Computed properties of K2Al2SeS3 (P1)

This crystal was modelled from KAlS2 (C2) by replacing 25% of the S by Se in an ordered pattern.

Method
r2SCAN: meta-GGA DFT (our DFT code), gave the structure
HSE06: hybrid DFT (our DFT code), at the r2SCAN geometry
PBEsol: plane-wave DFT (our DFT code), relaxed for itself

Computing times, on virtual CPUs of a shared AMD EPYC server
Method | k-points | One run
r2SCAN (our DFT code) | 5×5×5 | 88 s on 1 CPU
PBEsol (our DFT code) | 5×5×5 | 60 s on 1 CPU
r2SCAN (our DFT code, second run) | 5×5×5 | 56 s on 1 CPU
PBE0 (VASP) | 3×3×3 | not given
HSE06 (our DFT code) | 3×3×3 | 57 s on 1 CPU
HSE06+BSE (VASP) | 4×4×4 | not given
One run is the wall time to compute the 8-atom cell from scratch, at fixed geometry with those k-points, plus any analysis of its bands, orbitals and charges, which differs between methods. The time of a method with +BSE in its name includes its semilocal bands and screening, but not the run whose gap it borrows.

The formation energy's elemental references include the S8 molecule.

Structure
data_K2Al2SeS3
_symmetry_space_group_name_H-M 'P1'
_symmetry_Int_Tables_number 1
_cell_length_a 5.904
_cell_length_b 7.081
_cell_length_c 7.087
_cell_angle_alpha 60.76
_cell_angle_beta 77.15
_cell_angle_gamma 78.03
loop_
_atom_site_label
_atom_site_fract_x
_atom_site_fract_y
_atom_site_fract_z
Al1 0.9993 0.5846 0.4125
Al2 0.5053 0.5869 0.4106
Se1 0.2005 0.887 0.3245
S1 0.8088 0.6516 0.1376
S2 0.6924 0.5338 0.6785
S3 0.3039 0.3225 0.4715
K1 0.695 0.1667 0.1633
K2 0.2948 0.8325 0.8358

Stability
At 0 K, r2SCAN finds no imaginary vibration at the zone centre, though the machine-learned potential PET-MAD-S 1.6 finds a vibration that is very soft or unstable.

Properties
Property | r2SCAN | HSE06 | PBEsol
Band gap (eV) | 3.72 | 4.18 | 3.15
Formation energy (eV/atom) | −1.448 | n/a | −1.232
Volume per atom (Å³) | 31.30 | n/a | 30.65
Mean static permittivity | 7.0 | n/a | 7.8
Bulk modulus (GPa) | n/a | n/a | 16
Harmonic-mean electron mass (m_e) | 0.371 | n/a | 0.353

In r2SCAN the gap is indirect; the valence edge is mainly S p and Se p. Excitons were added by the Bethe-Salpeter equation (HSE06+BSE, in VASP), on PBEsol bands moved rigidly to the gap of HSE06. The equation's k-mesh and limited bands can put its refractive index 5% off, or 10% near the absorption edge. HSE06's gap is often 1 to 3 eV too narrow in a wide-gap crystal, and about 1 eV in a thin film, which puts the excitons too low by as much, and an index up to 15% too high. In HSE06+BSE, the mean refractive index at 589 nm is 2.05.